Relaxed structures: Pd3Ge4

In Pd3Ge4, one Pd atom in 12 (next to 7 Ge and 1 Pd) was replaced by Co, Zn or Cd. All runs used one cell of 28 atoms, in which the atoms and the lattice relaxed.

Pd3Ge4 (R-3m), relaxed in r2SCAN+rVV10:
{"group": "R-3m", "cell": {"a": 3.923, "c": 27.097}, "sites": [["Ge", "6c", 0, 0, 0.1949], ["Ge", "6c", 0, 0, 0.3804], ["Pd", "3a", 0, 0, 0], ["Pd", "6c", 0, 0, 0.0989]]}

Pd3Ge4 (R-3m), relaxed in HSE06:
{"group": "R-3m", "cell": {"a": 3.934, "c": 27.1}, "sites": [["Ge", "6c", 0, 0, 0.1951], ["Ge", "6c", 0, 0, 0.3806], ["Pd", "3a", 0, 0, 0], ["Pd", "6c", 0, 0, 0.099]]}

Pd3Ge4 (R-3m), relaxed in HISS:
{"group": "R-3m", "cell": {"a": 3.91, "c": 27.123}, "sites": [["Ge", "6c", 0, 0, 0.1943], ["Ge", "6c", 0, 0, 0.3807], ["Pd", "3a", 0, 0, 0], ["Pd", "6c", 0, 0, 0.0988]]}

Co substituting for Pd (next to 7 Ge and 1 Pd) in Pd3Ge4 (R-3m), 1 in 12, relaxed in r2SCAN:
{"group": "R3m", "cell": {"a": 7.822, "c": 27.019}, "sites": [["Co", "3a", 0, 0, 0.902], ["Ge", "3a", 0, 0, 0.1967], ["Ge", "3a", 0, 0, 0.3878], ["Ge", "3a", 0, 0, 0.6251], ["Ge", "3a", 0, 0, 0.8118], ["Ge", "9b", 0.0022, 0.5011, 0.3773], ["Ge", "9b", 0.0151, 0.5076, 0.6133], ["Ge", "9b", 0.168, 0.336, 0.1381], ["Ge", "9b", 0.1746, 0.3491, 0.5315], ["Pd", "3a", 0, 0, 0.0983], ["Pd", "3a", 0, 0, 0.9986], ["Pd", "9b", 0.0211, 0.5106, 0.9997], ["Pd", "9b", 0.1722, 0.3445, 0.234], ["Pd", "9b", 0.1739, 0.3478, 0.4327]]}

Co substituting for Pd (next to 7 Ge and 1 Pd) in Pd3Ge4 (R-3m), 1 in 12, relaxed in PBEsol:
{"group": "R3m", "cell": {"a": 7.794, "c": 26.803}, "sites": [["Co", "3a", 0, 0, 0.098], ["Ge", "3a", 0, 0, 0.1889], ["Ge", "3a", 0, 0, 0.3744], ["Ge", "3a", 0, 0, 0.6117], ["Ge", "3a", 0, 0, 0.8021], ["Ge", "9b", 0.0027, 0.5014, 0.1961], ["Ge", "9b", 0.0165, 0.5082, 0.8013], ["Ge", "9b", 0.1677, 0.3354, 0.9561], ["Ge", "9b", 0.1738, 0.3477, 0.7197], ["Pd", "3a", 0, 0, 0.0014], ["Pd", "3a", 0, 0, 0.9016], ["Pd", "9b", 0.0125, 0.5063, 0.0994], ["Pd", "9b", 0.0155, 0.5077, 0.9008], ["Pd", "9b", 0.1786, 0.3573, 0.3338]]}

Co substituting for Pd (next to 7 Ge and 1 Pd) in Pd3Ge4 (R-3m), 1 in 12, relaxed in r2SCAN+rVV10:
{"group": "R3m", "cell": {"a": 7.787, "c": 26.94}, "sites": [["Co", "3a", 0, 0, 0.098], ["Ge", "3a", 0, 0, 0.1882], ["Ge", "3a", 0, 0, 0.3746], ["Ge", "3a", 0, 0, 0.6119], ["Ge", "3a", 0, 0, 0.8032], ["Ge", "9b", 0.0026, 0.5013, 0.1951], ["Ge", "9b", 0.0158, 0.5079, 0.8021], ["Ge", "9b", 0.1677, 0.3355, 0.956], ["Ge", "9b", 0.1739, 0.3479, 0.72], ["Pd", "3a", 0, 0, 0.0014], ["Pd", "3a", 0, 0, 0.9018], ["Pd", "9b", 0.012, 0.506, 0.0992], ["Pd", "9b", 0.0148, 0.5074, 0.9009], ["Pd", "9b", 0.1779, 0.3558, 0.3337]]}

Co substituting for Pd (next to 7 Ge and 1 Pd) in Pd3Ge4 (R-3m), 1 in 12, relaxed in HSE06:
{"group": "R3m", "cell": {"a": 7.798, "c": 26.972}, "sites": [["Co", "3a", 0, 0, 0.902], ["Ge", "3a", 0, 0, 0.1982], ["Ge", "3a", 0, 0, 0.3898], ["Ge", "3a", 0, 0, 0.6267], ["Ge", "3a", 0, 0, 0.812], ["Ge", "9b", 0.0026, 0.5013, 0.3769], ["Ge", "9b", 0.0172, 0.5086, 0.6123], ["Ge", "9b", 0.1683, 0.3366, 0.138], ["Ge", "9b", 0.1753, 0.3506, 0.5314], ["Pd", "3a", 0, 0, 0.0987], ["Pd", "3a", 0, 0, 0.9988], ["Pd", "9b", 0.0278, 0.5139, 0.9995], ["Pd", "9b", 0.1746, 0.3491, 0.2341], ["Pd", "9b", 0.1751, 0.3503, 0.4323]]}

Co substituting for Pd (next to 7 Ge and 1 Pd) in Pd3Ge4 (R-3m), 1 in 12, relaxed in HISS:
{"group": "R3m", "cell": {"a": 7.756, "c": 26.955}, "sites": [["Co", "3a", 0, 0, 0.902], ["Ge", "3a", 0, 0, 0.1971], ["Ge", "3a", 0, 0, 0.3898], ["Ge", "3a", 0, 0, 0.6265], ["Ge", "3a", 0, 0, 0.8126], ["Ge", "9b", 0.0027, 0.5013, 0.377], ["Ge", "9b", 0.0175, 0.5088, 0.612], ["Ge", "9b", 0.1683, 0.3367, 0.1389], ["Ge", "9b", 0.1751, 0.3501, 0.5308], ["Pd", "3a", 0, 0, 0.0986], ["Pd", "3a", 0, 0, 0.9987], ["Pd", "9b", 0.0273, 0.5137, 0.9996], ["Pd", "9b", 0.1744, 0.3488, 0.2343], ["Pd", "9b", 0.1751, 0.3502, 0.4323]]}

Zn substituting for Pd (next to 7 Ge and 1 Pd) in Pd3Ge4 (R-3m), 1 in 12, relaxed in r2SCAN:
{"group": "R3m", "cell": {"a": 7.919, "c": 27.04}, "sites": [["Ge", "3a", 0, 0, 0.1938], ["Ge", "3a", 0, 0, 0.379], ["Ge", "3a", 0, 0, 0.6171], ["Ge", "3a", 0, 0, 0.8059], ["Ge", "9b", 0.0008, 0.5004, 0.8043], ["Ge", "9b", 0.0027, 0.5013, 0.1949], ["Ge", "9b", 0.1684, 0.3368, 0.7141], ["Ge", "9b", 0.1737, 0.3475, 0.9556], ["Pd", "3a", 0, 0, 0.0972], ["Pd", "3a", 0, 0, 0.9956], ["Pd", "9b", 0.0012, 0.5006, 0.0994], ["Pd", "9b", 0.0041, 0.5021, 0.9007], ["Pd", "9b", 0.1698, 0.3395, 0.3337], ["Zn", "3a", 0, 0, 0.9032]]}

Zn substituting for Pd (next to 7 Ge and 1 Pd) in Pd3Ge4 (R-3m), 1 in 12, relaxed in PBEsol:
{"group": "R3m", "cell": {"a": 7.899, "c": 26.766}, "sites": [["Ge", "3a", 0, 0, 0.1964], ["Ge", "3a", 0, 0, 0.383], ["Ge", "3a", 0, 0, 0.6207], ["Ge", "3a", 0, 0, 0.8053], ["Ge", "9b", 0.0034, 0.5017, 0.6192], ["Ge", "9b", 0.0135, 0.5067, 0.3778], ["Ge", "9b", 0.1673, 0.3346, 0.5298], ["Ge", "9b", 0.168, 0.336, 0.1373], ["Pd", "3a", 0, 0, 0.0044], ["Pd", "3a", 0, 0, 0.9027], ["Pd", "9b", 0.0071, 0.5035, 0.9995], ["Pd", "9b", 0.1675, 0.335, 0.2338], ["Pd", "9b", 0.1688, 0.3376, 0.4326], ["Zn", "3a", 0, 0, 0.0974]]}

Zn substituting for Pd (next to 7 Ge and 1 Pd) in Pd3Ge4 (R-3m), 1 in 12, relaxed in r2SCAN+rVV10:
{"group": "R3m", "cell": {"a": 7.884, "c": 26.961}, "sites": [["Ge", "3a", 0, 0, 0.1938], ["Ge", "3a", 0, 0, 0.3789], ["Ge", "3a", 0, 0, 0.6171], ["Ge", "3a", 0, 0, 0.8058], ["Ge", "9b", 0.0008, 0.5004, 0.8043], ["Ge", "9b", 0.0021, 0.5011, 0.195], ["Ge", "9b", 0.1684, 0.3368, 0.7141], ["Ge", "9b", 0.1736, 0.3471, 0.9556], ["Pd", "3a", 0, 0, 0.0972], ["Pd", "3a", 0, 0, 0.9957], ["Pd", "9b", 0.0013, 0.5006, 0.0993], ["Pd", "9b", 0.0042, 0.5021, 0.9007], ["Pd", "9b", 0.17, 0.34, 0.3337], ["Zn", "3a", 0, 0, 0.9033]]}

Zn substituting for Pd (next to 7 Ge and 1 Pd) in Pd3Ge4 (R-3m), 1 in 12, relaxed in HSE06:
{"group": "R3m", "cell": {"a": 7.913, "c": 26.981}, "sites": [["Ge", "3a", 0, 0, 0.1962], ["Ge", "3a", 0, 0, 0.3853], ["Ge", "3a", 0, 0, 0.6225], ["Ge", "3a", 0, 0, 0.8062], ["Ge", "9b", 0.0043, 0.5021, 0.6184], ["Ge", "9b", 0.017, 0.5085, 0.3765], ["Ge", "9b", 0.1676, 0.3352, 0.5289], ["Ge", "9b", 0.1687, 0.3373, 0.1385], ["Pd", "3a", 0, 0, 0.0046], ["Pd", "3a", 0, 0, 0.9029], ["Pd", "9b", 0.0124, 0.5062, 0.9995], ["Pd", "9b", 0.1696, 0.3391, 0.2342], ["Pd", "9b", 0.1701, 0.3402, 0.4323], ["Zn", "3a", 0, 0, 0.0974]]}

Zn substituting for Pd (next to 7 Ge and 1 Pd) in Pd3Ge4 (R-3m), 1 in 12, relaxed in HISS:
{"group": "R3m", "cell": {"a": 7.866, "c": 27.002}, "sites": [["Ge", "3a", 0, 0, 0.1929], ["Ge", "3a", 0, 0, 0.3766], ["Ge", "3a", 0, 0, 0.6138], ["Ge", "3a", 0, 0, 0.8049], ["Ge", "9b", 0.0019, 0.501, 0.8053], ["Ge", "9b", 0.0035, 0.5017, 0.194], ["Ge", "9b", 0.1689, 0.3379, 0.7152], ["Ge", "9b", 0.1755, 0.3511, 0.9571], ["Pd", "3a", 0, 0, 0.0969], ["Pd", "3a", 0, 0, 0.9953], ["Pd", "9b", 0.0073, 0.5037, 0.099], ["Pd", "9b", 0.0079, 0.504, 0.9012], ["Pd", "9b", 0.1738, 0.3477, 0.3338], ["Zn", "3a", 0, 0, 0.9028]]}

Cd substituting for Pd (next to 7 Ge and 1 Pd) in Pd3Ge4 (R-3m), 1 in 12, relaxed in r2SCAN:
{"group": "R3m", "cell": {"a": 7.946, "c": 27.345}, "sites": [["Cd", "3a", 0, 0, 0.0978], ["Ge", "3a", 0, 0, 0.2014], ["Ge", "3a", 0, 0, 0.3851], ["Ge", "3a", 0, 0, 0.6234], ["Ge", "3a", 0, 0, 0.8056], ["Ge", "9b", 0.0036, 0.5018, 0.6178], ["Ge", "9b", 0.0202, 0.5101, 0.3739], ["Ge", "9b", 0.1681, 0.3362, 0.5287], ["Ge", "9b", 0.1749, 0.3498, 0.1409], ["Pd", "3a", 0, 0, 0.001], ["Pd", "3a", 0, 0, 0.9014], ["Pd", "9b", 0.0153, 0.5076, 0.9997], ["Pd", "9b", 0.1699, 0.3399, 0.4321], ["Pd", "9b", 0.1708, 0.3417, 0.235]]}

Cd substituting for Pd (next to 7 Ge and 1 Pd) in Pd3Ge4 (R-3m), 1 in 12, relaxed in PBEsol:
{"group": "R3m", "cell": {"a": 7.926, "c": 27.038}, "sites": [["Cd", "3a", 0, 0, 0.9014], ["Ge", "3a", 0, 0, 0.1952], ["Ge", "3a", 0, 0, 0.3774], ["Ge", "3a", 0, 0, 0.6153], ["Ge", "3a", 0, 0, 0.7976], ["Ge", "9b", 0.0035, 0.5018, 0.8036], ["Ge", "9b", 0.0176, 0.5088, 0.1937], ["Ge", "9b", 0.1684, 0.3368, 0.7153], ["Ge", "9b", 0.1762, 0.3525, 0.9589], ["Pd", "3a", 0, 0, 0.0984], ["Pd", "3a", 0, 0, 0.9987], ["Pd", "9b", 0.007, 0.5035, 0.9013], ["Pd", "9b", 0.0083, 0.5041, 0.0986], ["Pd", "9b", 0.1743, 0.3486, 0.3338]]}

Cd substituting for Pd (next to 7 Ge and 1 Pd) in Pd3Ge4 (R-3m), 1 in 12, relaxed in r2SCAN+rVV10:
{"group": "R3m", "cell": {"a": 7.907, "c": 27.269}, "sites": [["Cd", "3a", 0, 0, 0.0977], ["Ge", "3a", 0, 0, 0.2012], ["Ge", "3a", 0, 0, 0.3857], ["Ge", "3a", 0, 0, 0.6237], ["Ge", "3a", 0, 0, 0.8059], ["Ge", "9b", 0.0036, 0.5018, 0.6177], ["Ge", "9b", 0.0201, 0.51, 0.3738], ["Ge", "9b", 0.1681, 0.3362, 0.5286], ["Ge", "9b", 0.1746, 0.3492, 0.1409], ["Pd", "3a", 0, 0, 0.0011], ["Pd", "3a", 0, 0, 0.9015], ["Pd", "9b", 0.0174, 0.5087, 0.9997], ["Pd", "9b", 0.1705, 0.341, 0.432], ["Pd", "9b", 0.1712, 0.3425, 0.2351]]}

Cd substituting for Pd (next to 7 Ge and 1 Pd) in Pd3Ge4 (R-3m), 1 in 12, relaxed in HSE06:
{"group": "R3m", "cell": {"a": 7.933, "c": 27.279}, "sites": [["Cd", "3a", 0, 0, 0.0984], ["Ge", "3a", 0, 0, 0.2031], ["Ge", "3a", 0, 0, 0.3883], ["Ge", "3a", 0, 0, 0.6244], ["Ge", "3a", 0, 0, 0.8061], ["Ge", "9b", 0.0047, 0.5023, 0.617], ["Ge", "9b", 0.023, 0.5115, 0.3726], ["Ge", "9b", 0.1687, 0.3373, 0.5285], ["Ge", "9b", 0.1754, 0.3509, 0.1408], ["Pd", "3a", 0, 0, 0.0014], ["Pd", "3a", 0, 0, 0.9018], ["Pd", "9b", 0.0237, 0.5118, 0.9996], ["Pd", "9b", 0.1722, 0.3444, 0.4317], ["Pd", "9b", 0.1732, 0.3465, 0.2352]]}

Cd substituting for Pd (next to 7 Ge and 1 Pd) in Pd3Ge4 (R-3m), 1 in 12, relaxed in HISS:
{"group": "R3m", "cell": {"a": 7.857, "c": 27.447}, "sites": [["Cd", "3a", 0, 0, 0.9024], ["Ge", "3a", 0, 0, 0.192], ["Ge", "3a", 0, 0, 0.3732], ["Ge", "3a", 0, 0, 0.6081], ["Ge", "3a", 0, 0, 0.7974], ["Ge", "9b", 0.0036, 0.5018, 0.8065], ["Ge", "9b", 0.0142, 0.5071, 0.1912], ["Ge", "9b", 0.1695, 0.3389, 0.7172], ["Ge", "9b", 0.1798, 0.3597, 0.9623], ["Pd", "3a", 0, 0, 0.098], ["Pd", "3a", 0, 0, 0.9988], ["Pd", "9b", 0.016, 0.508, 0.9021], ["Pd", "9b", 0.0192, 0.5096, 0.0973], ["Pd", "9b", 0.1844, 0.3688, 0.3334]]}
